Relaxed structures: Zr4CN3

In Zr4CN3, one N atom in 12 (site 2 of 2) was replaced by O or S. All runs used one cell of 32 atoms, in which the atoms and the lattice relaxed.

Zr4CN3 (Cmmm), relaxed in PBE (Quantum ESPRESSO):
{"group": "Cmmm", "cell": {"a": 6.536, "b": 9.259, "c": 3.268}, "sites": [["C", "2a", 0, 0, 0], ["N", "2b", 0, 0.5, 0], ["N", "4f", 0.25, 0.25, 0.5], ["Zr", "4h", 0.2477, 0, 0.5], ["Zr", "4i", 0, 0.2478, 0]]}

O substituting for N (site 2 of 2) in Zr4CN3 (Cmmm), 1 in 12, relaxed in PBE (Quantum ESPRESSO):
{"group": "Immm", "cell": {"a": 6.547, "b": 9.258, "c": 13.068}, "sites": [["C", "2a", 0, 0, 0], ["C", "2c", 0, 0, 0.5], ["C", "4i", 0, 0, 0.25], ["N", "2d", 0, 0.5, 0], ["N", "4j", 0, 0.5, 0.2512], ["N", "16o", 0.2492, 0.2508, 0.3756], ["O", "2b", 0, 0.5, 0.5], ["Zr", "4g", 0, 0.2462, 0], ["Zr", "4h", 0, 0.2402, 0.5], ["Zr", "8l", 0, 0.2495, 0.25], ["Zr", "8m", 0.2416, 0, 0.1274], ["Zr", "8m", 0.2476, 0, 0.3746]]}

S substituting for N (site 2 of 2) in Zr4CN3 (Cmmm), 1 in 12, relaxed in PBE (Quantum ESPRESSO):
{"group": "Immm", "cell": {"a": 6.61, "b": 9.346, "c": 13.18}, "sites": [["C", "2a", 0, 0, 0], ["C", "2c", 0, 0, 0.5], ["C", "4i", 0, 0, 0.2549], ["N", "2d", 0, 0.5, 0], ["N", "4j", 0, 0.5, 0.2484], ["N", "16o", 0.2477, 0.2505, 0.1252], ["S", "2b", 0, 0.5, 0.5], ["Zr", "4g", 0, 0.2456, 0], ["Zr", "4h", 0, 0.2332, 0.5], ["Zr", "8l", 0, 0.2494, 0.2514], ["Zr", "8m", 0.2331, 0, 0.1332], ["Zr", "8m", 0.2487, 0, 0.3758]]}
